Relaxed structures: Ag6Al

One point defect at a time was put into Ag6Al: Al vacancy; Ag-on-Al antisite; Ag vacancy. The perfect cell has 28 atoms. Its lattice was held, and the atoms relaxed.

A neutral Al vacancy in Ag6Al (R-3), 28-atom cell, relaxed in r2SCAN:
{"group": "R-3", "cell": {"a": 7.631, "c": 28.232}, "sites": [["Ag", "18f", 0.0493, 0.2392, 0.6676], ["Ag", "18f", 0.0495, 0.2388, 0.4173], ["Ag", "18f", 0.051, 0.2381, 0.918], ["Ag", "18f", 0.0525, 0.2382, 0.1671], ["Al", "3b", 0, 0, 0.5], ["Al", "6c", 0, 0, 0.2499]]}

A neutral Al vacancy in Ag6Al (R-3), 28-atom cell, relaxed in PBEsol:
{"group": "R-3", "cell": {"a": 7.551, "c": 27.945}, "sites": [["Ag", "18f", 0.0493, 0.2389, 0.4171], ["Ag", "18f", 0.0493, 0.2394, 0.6674], ["Ag", "18f", 0.0504, 0.2381, 0.9179], ["Ag", "18f", 0.0512, 0.2382, 0.167], ["Al", "3b", 0, 0, 0.5], ["Al", "6c", 0, 0, 0.25]]}

A neutral Ag-on-Al antisite in Ag6Al (R-3), 28-atom cell, relaxed in r2SCAN:
{"group": "R-3", "cell": {"a": 7.631, "c": 28.232}, "sites": [["Ag", "3a", 0, 0, 0], ["Ag", "18f", 0.048, 0.2374, 0.4175], ["Ag", "18f", 0.048, 0.2356, 0.6678], ["Ag", "18f", 0.0519, 0.2413, 0.9168], ["Ag", "18f", 0.0521, 0.2385, 0.1677], ["Al", "3b", 0, 0, 0.5], ["Al", "6c", 0, 0, 0.2497]]}

A neutral Ag-on-Al antisite in Ag6Al (R-3), 28-atom cell, relaxed in PBEsol:
{"group": "R-3", "cell": {"a": 7.551, "c": 27.945}, "sites": [["Ag", "3a", 0, 0, 0], ["Ag", "18f", 0.0477, 0.2376, 0.4173], ["Ag", "18f", 0.0482, 0.236, 0.6676], ["Ag", "18f", 0.051, 0.2386, 0.1676], ["Ag", "18f", 0.0511, 0.241, 0.9167], ["Al", "3b", 0, 0, 0.5], ["Al", "6c", 0, 0, 0.2499]]}

A neutral Ag vacancy in Ag6Al (R-3), 28-atom cell, relaxed in r2SCAN:
27
Lattice="-7.631 0 0 3.8155 -6.6087 0 -3.8155 2.2029 9.4108" pbc="T T T"
Ag -1.596 -4.758 0.026
Ag -4.319 -3.819 0.023
Ag 0.533 -2.842 0.05
Ag 1.184 -5.649 0.148
Ag -0.552 -1.474 2.303
Ag -6.075 0.367 2.309
Al -0.028 -4.415 2.357
Ag -2.732 -3.425 2.375
Ag -5.464 -2.589 2.371
Ag -3.299 -0.606 2.394
Ag -6.007 -4.105 4.635
Ag -3.308 -5.029 4.703
Ag -1.106 -3.151 4.66
Al -3.827 -2.212 4.691
Ag -6.535 -1.245 4.702
Ag -1.635 -0.329 4.723
Ag -4.359 0.638 4.666
Ag -4.335 -3.784 7.028
Ag -4.911 -0.96 7.019
Al -7.617 0.002 7.025
Ag -1.622 -4.728 7.1
Ag -7.102 -2.82 7.081
Ag -2.185 -1.879 7.062
Ag -2.704 0.961 7.085
Ag -6.003 0.326 9.382
Ag -8.705 1.221 9.394
Al -11.419 2.197 9.398

A neutral Ag vacancy in Ag6Al (R-3), 28-atom cell, relaxed in PBEsol:
27
Lattice="-7.551 0 0 3.7755 -6.5394 0 -3.7755 2.1798 9.315" pbc="T T T"
Ag -1.585 -4.703 0.022
Ag -4.282 -3.785 0.032
Ag 0.53 -2.809 0.041
Ag 1.154 -5.596 0.116
Al -0.013 -4.367 2.333
Ag -2.701 -3.391 2.348
Ag -5.406 -2.552 2.344
Ag -0.544 -1.466 2.288
Ag -6.001 0.361 2.293
Ag -3.257 -0.595 2.363
Ag -3.27 -4.975 4.648
Ag -5.94 -4.064 4.593
Ag -1.093 -3.114 4.621
Al -3.787 -2.187 4.644
Ag -4.316 0.63 4.626
Ag -6.467 -1.236 4.652
Ag -1.619 -0.32 4.666
Ag -1.608 -4.678 7.02
Ag -4.295 -3.747 6.961
Ag -7.024 -2.792 7.004
Ag -2.158 -1.862 6.995
Ag -4.858 -0.948 6.957
Al -7.539 0.001 6.959
Ag -2.678 0.947 7.005
Ag -5.94 0.318 9.295
Ag -8.618 1.212 9.306
Al -11.304 2.176 9.311
